Relaxed structures: Cd2GeSiO6

In Cd2GeSiO6, one Si atom in 4 was replaced by Ga, Sb or Bi. All runs used one cell of 40 atoms, in which the atoms and the lattice relaxed.

Cd2GeSiO6 (R3), relaxed in r2SCAN+D3(BJ):
{"group": "R3", "cell": {"a": 4.987, "c": 14.94}, "sites": [["Cd", "3a", 0, 0, 0.365], ["Cd", "3a", 0, 0, 0.6328], ["Ge", "3a", 0, 0, 0.1603], ["O", "9b", 0.0057, 0.6091, 0.5693], ["O", "9b", 0.022, 0.3988, 0.4316], ["Si", "3a", 0, 0, 0.839]]}

Ga substituting for Si in Cd2GeSiO6 (R3), 1 in 4, spin-polarized, relaxed in r2SCAN:
{"group": "R3", "cell": {"a": 10.089, "c": 14.971}, "sites": [["Cd", "3a", 0, 0, 0.3647], ["Cd", "3a", 0, 0, 0.6383], ["Cd", "9b", 0.1646, 0.8308, 0.965], ["Cd", "9b", 0.1667, 0.3339, 0.7004], ["Ga", "3a", 0, 0, 0.8445], ["Ge", "3a", 0, 0, 0.1601], ["Ge", "9b", 0.0052, 0.5041, 0.1599], ["O", "9b", 0.0304, 0.1694, 0.2354], ["O", "9b", 0.0327, 0.3548, 0.0996], ["O", "9b", 0.0332, 0.6733, 0.2336], ["O", "9b", 0.0348, 0.8572, 0.0979], ["O", "9b", 0.1462, 0.4738, 0.2335], ["O", "9b", 0.1475, 0.6804, 0.0965], ["O", "9b", 0.1684, 0.1396, 0.761], ["O", "9b", 0.1846, 0.041, 0.9098], ["Si", "9b", 0.0001, 0.4993, 0.838]]}

Ga substituting for Si in Cd2GeSiO6 (R3), 1 in 4, spin-polarized, relaxed in PBEsol:
{"group": "R3", "cell": {"a": 10.107, "c": 14.928}, "sites": [["Cd", "3a", 0, 0, 0.3654], ["Cd", "3a", 0, 0, 0.6381], ["Cd", "9b", 0.1647, 0.8309, 0.9642], ["Cd", "9b", 0.1669, 0.8328, 0.7009], ["Ga", "3a", 0, 0, 0.845], ["Ge", "3a", 0, 0, 0.1602], ["Ge", "9b", 0.0051, 0.5039, 0.1599], ["O", "9b", 0.0302, 0.1693, 0.2359], ["O", "9b", 0.0323, 0.3542, 0.0989], ["O", "9b", 0.033, 0.6735, 0.234], ["O", "9b", 0.0351, 0.8569, 0.0975], ["O", "9b", 0.1466, 0.4742, 0.2338], ["O", "9b", 0.1479, 0.681, 0.0959], ["O", "9b", 0.1675, 0.1398, 0.7608], ["O", "9b", 0.1847, 0.041, 0.9108], ["Si", "9b", 0.1657, 0.3334, 0.1712]]}

Ga substituting for Si in Cd2GeSiO6 (R3), 1 in 4, spin-polarized, relaxed in r2SCAN+D3(BJ):
{"group": "R3", "cell": {"a": 10.065, "c": 14.903}, "sites": [["Cd", "3a", 0, 0, 0.3645], ["Cd", "3a", 0, 0, 0.6382], ["Cd", "9b", 0.1646, 0.8309, 0.9651], ["Cd", "9b", 0.1664, 0.3335, 0.7003], ["Ga", "3a", 0, 0, 0.8444], ["Ge", "3a", 0, 0, 0.1599], ["Ge", "9b", 0.0052, 0.5039, 0.1599], ["O", "9b", 0.0305, 0.1694, 0.2356], ["O", "9b", 0.0329, 0.3548, 0.0993], ["O", "9b", 0.0331, 0.6732, 0.2339], ["O", "9b", 0.0346, 0.857, 0.0978], ["O", "9b", 0.146, 0.4736, 0.2339], ["O", "9b", 0.1475, 0.6803, 0.0965], ["O", "9b", 0.1685, 0.1393, 0.7607], ["O", "9b", 0.1843, 0.0408, 0.9099], ["Si", "9b", 0.0001, 0.4994, 0.8382]]}

Sb substituting for Si in Cd2GeSiO6 (R3), 1 in 4, relaxed in r2SCAN:
{"group": "R3", "cell": {"a": 10.143, "c": 15.245}, "sites": [["Cd", "3a", 0, 0, 0.3635], ["Cd", "3a", 0, 0, 0.6295], ["Cd", "9b", 0.1656, 0.3346, 0.7014], ["Cd", "9b", 0.1662, 0.8235, 0.9671], ["Ge", "3a", 0, 0, 0.1599], ["Ge", "9b", 0.0146, 0.5065, 0.1607], ["O", "9b", 0.0325, 0.6707, 0.2321], ["O", "9b", 0.0326, 0.1695, 0.2344], ["O", "9b", 0.0338, 0.8561, 0.0984], ["O", "9b", 0.0338, 0.3549, 0.0998], ["O", "9b", 0.1446, 0.4705, 0.2335], ["O", "9b", 0.1495, 0.6805, 0.0976], ["O", "9b", 0.1718, 0.1389, 0.7622], ["O", "9b", 0.1835, 0.0343, 0.9097], ["Sb", "3a", 0, 0, 0.8431], ["Si", "9b", 0.0019, 0.501, 0.8377]]}

Sb substituting for Si in Cd2GeSiO6 (R3), 1 in 4, relaxed in PBEsol:
{"group": "R3", "cell": {"a": 10.17, "c": 15.17}, "sites": [["Cd", "3a", 0, 0, 0.3642], ["Cd", "3a", 0, 0, 0.629], ["Cd", "9b", 0.1659, 0.3346, 0.7023], ["Cd", "9b", 0.1662, 0.8234, 0.9663], ["Ge", "3a", 0, 0, 0.1598], ["Ge", "9b", 0.0146, 0.5065, 0.1607], ["O", "9b", 0.0324, 0.1694, 0.2349], ["O", "9b", 0.0324, 0.6709, 0.2327], ["O", "9b", 0.0338, 0.3544, 0.0992], ["O", "9b", 0.0341, 0.8558, 0.0977], ["O", "9b", 0.1449, 0.4706, 0.2341], ["O", "9b", 0.1499, 0.6812, 0.097], ["O", "9b", 0.1717, 0.1391, 0.7613], ["O", "9b", 0.1833, 0.4818, 0.5774], ["Sb", "3a", 0, 0, 0.8435], ["Si", "9b", 0.0018, 0.5009, 0.8376]]}

Sb substituting for Si in Cd2GeSiO6 (R3), 1 in 4, relaxed in r2SCAN+D3(BJ):
{"group": "R3", "cell": {"a": 10.12, "c": 15.165}, "sites": [["Cd", "3a", 0, 0, 0.3631], ["Cd", "3a", 0, 0, 0.6297], ["Cd", "9b", 0.1653, 0.3339, 0.7011], ["Cd", "9b", 0.1662, 0.8237, 0.9673], ["Ge", "3a", 0, 0, 0.1596], ["Ge", "9b", 0.0146, 0.5063, 0.1606], ["O", "9b", 0.0323, 0.6704, 0.2325], ["O", "9b", 0.0328, 0.1695, 0.2347], ["O", "9b", 0.0335, 0.8558, 0.0982], ["O", "9b", 0.034, 0.3548, 0.0996], ["O", "9b", 0.1444, 0.4702, 0.2339], ["O", "9b", 0.1496, 0.6804, 0.0976], ["O", "9b", 0.172, 0.1385, 0.7616], ["O", "9b", 0.1836, 0.0342, 0.9098], ["Sb", "3a", 0, 0, 0.8431], ["Si", "9b", 0.0019, 0.5012, 0.8379]]}

Bi substituting for Si in Cd2GeSiO6 (R3), 1 in 4, spin-polarized, relaxed in r2SCAN:
{"group": "R3", "cell": {"a": 10.226, "c": 15.068}, "sites": [["Bi", "3a", 0, 0, 0.8549], ["Cd", "3a", 0, 0, 0.3644], ["Cd", "3a", 0, 0, 0.6354], ["Cd", "9b", 0.0058, 0.5029, 0.3724], ["Cd", "9b", 0.1674, 0.821, 0.9662], ["Ge", "3a", 0, 0, 0.1583], ["Ge", "9b", 0.0191, 0.5063, 0.1601], ["O", "9b", 0.0308, 0.6704, 0.2303], ["O", "9b", 0.0323, 0.8554, 0.0966], ["O", "9b", 0.035, 0.1695, 0.2342], ["O", "9b", 0.0363, 0.3534, 0.0991], ["O", "9b", 0.1486, 0.68, 0.0947], ["O", "9b", 0.1558, 0.4765, 0.2303], ["O", "9b", 0.1654, 0.4568, 0.5828], ["O", "9b", 0.1812, 0.137, 0.7588], ["Si", "9b", 0.0012, 0.5026, 0.8369]]}

Bi substituting for Si in Cd2GeSiO6 (R3), 1 in 4, spin-polarized, relaxed in PBEsol:
{"group": "R3", "cell": {"a": 10.242, "c": 15.032}, "sites": [["Bi", "3a", 0, 0, 0.8548], ["Cd", "3a", 0, 0, 0.3649], ["Cd", "3a", 0, 0, 0.6348], ["Cd", "9b", 0.0049, 0.503, 0.3732], ["Cd", "9b", 0.1674, 0.8212, 0.9653], ["Ge", "3a", 0, 0, 0.1584], ["Ge", "9b", 0.0189, 0.5067, 0.1601], ["O", "9b", 0.0308, 0.671, 0.2306], ["O", "9b", 0.0333, 0.8557, 0.096], ["O", "9b", 0.0343, 0.1693, 0.2346], ["O", "9b", 0.0353, 0.353, 0.0986], ["O", "9b", 0.1493, 0.681, 0.0941], ["O", "9b", 0.1555, 0.4764, 0.2308], ["O", "9b", 0.1662, 0.4571, 0.5839], ["O", "9b", 0.1805, 0.1378, 0.7583], ["Si", "9b", 0.0014, 0.5022, 0.8366]]}

Bi substituting for Si in Cd2GeSiO6 (R3), 1 in 4, spin-polarized, relaxed in r2SCAN+D3(BJ):
{"group": "R3", "cell": {"a": 10.2, "c": 14.991}, "sites": [["Bi", "3a", 0, 0, 0.8553], ["Cd", "3a", 0, 0, 0.3641], ["Cd", "3a", 0, 0, 0.6356], ["Cd", "9b", 0.0068, 0.5034, 0.3722], ["Cd", "9b", 0.1674, 0.8208, 0.9662], ["Ge", "3a", 0, 0, 0.158], ["Ge", "9b", 0.0191, 0.5059, 0.1599], ["O", "9b", 0.0306, 0.6699, 0.2306], ["O", "9b", 0.0318, 0.8549, 0.0964], ["O", "9b", 0.0354, 0.1696, 0.2345], ["O", "9b", 0.0365, 0.3532, 0.0988], ["O", "9b", 0.1485, 0.6798, 0.0946], ["O", "9b", 0.1557, 0.4763, 0.2307], ["O", "9b", 0.165, 0.4569, 0.5829], ["O", "9b", 0.1812, 0.1363, 0.7584], ["Si", "9b", 0.0013, 0.5029, 0.837]]}
